Computed properties of BeMg3S2Se2 (R3m)

This crystal was built from BeZn3S2Se2 (R3m; itself made from BeZn3S4 by substitution) by replacing Zn by Mg.

PBEsol: plane-wave DFT (VASP), gave the structure
G0W0@r2SCAN: many-body GW (VASP), at the PBEsol geometry
PET-MAD-S 1.6+D3(BJ): machine-learned potential, relaxed for itself

Computing times, on virtual CPUs of a shared Intel Xeon server
Method | k-points | One run
PBEsol (VASP) | 7×7×7 | 74 s on 1 CPU
r2SCAN (VASP) | 7×7×7 | 3.6 min on 2 CPUs
TPSSh (VASP) | 4×4×4 | 2.1 min on 12 CPUs
HSE06 (VASP) | 4×4×4 | 88 s on 12 CPUs
G0W0@r2SCAN (VASP) | 4×4×4 | 34 min on 16 CPUs
evGW@r2SCAN (VASP) | 3×3×3 | 32 min on 16 CPUs
PET-MAD-S 1.6+D3(BJ) | n/a | under 1 s on 1 CPU
One run is the wall time to compute the 8-atom cell from scratch, at fixed geometry with those k-points, plus any analysis of its bands, orbitals and charges, which differs between methods.

The G0W0@r2SCAN gap is rough, as its basis and k-mesh aren't fully converged. The formation energy's elemental references include the S8 molecule.

Band gap (eV): PBEsol gives 2.62, G0W0@r2SCAN gives 4.52
Formation energy (eV/atom): PBEsol gives −1.166, PET-MAD-S 1.6+D3(BJ) gives −1.418
Volume per atom (Å³): PBEsol gives 21.99, PET-MAD-S 1.6+D3(BJ) gives 21.85
Mean static permittivity: PBEsol gives 7.5
Bulk modulus (GPa): PBEsol gives 58, PET-MAD-S 1.6+D3(BJ) gives 59
Harmonic-mean electron mass (m_e): PBEsol gives 0.222

In PBEsol the gap is direct; the valence edge is mainly Se p; the conduction edge is mainly Se s, S s and Mg s. evGW@r2SCAN tends to overestimate gaps. The self-consistent evGW@r2SCAN in the program VASP gives a band gap of 5.03 eV. HLE16 in the program VASP disagrees on the harmonic-mean electron mass, giving 0.328 m_e.

At 0 K, PBEsol finds no imaginary vibration at the zone centre.

The crystal is trigonal (R3m). Its primitive cell in extended XYZ format, in Å:
8
Lattice="1.9712 3.4141 0 -1.9712 3.4141 0 0 -2.2761 13.0675" pbc="T T T"
Be 0 4.552 3.084
S 0 4.552 10.8
S 0 4.552 1.008
Mg 0 0 0.167
Mg 0 0 9.933
Mg 0 2.276 6.333
Se 0 0 7.383
Se 0 2.276 3.761

Be has 1 S at 2.08 and 3 Se at 2.37 Å.